Relaxed structures: ZnSnS2

In ZnSnS2, every Sn atom was replaced by Ge or Pb. Each began in the structure of ZnSnS2, and the atoms and the lattice relaxed within its symmetry.

ZnGeS2 (P4mm), held on the lattice of ZnSnS2, relaxed in rev-vdW-DF2 (Quantum ESPRESSO):
{"group": "P4mm", "cell": {"a": 4.811, "c": 3.88}, "sites": [["Ge", "1a", 0, 0, 0.2204], ["S", "2c", 0, 0.5, 0.9403], ["Zn", "1b", 0.5, 0.5, 0.8989]]}
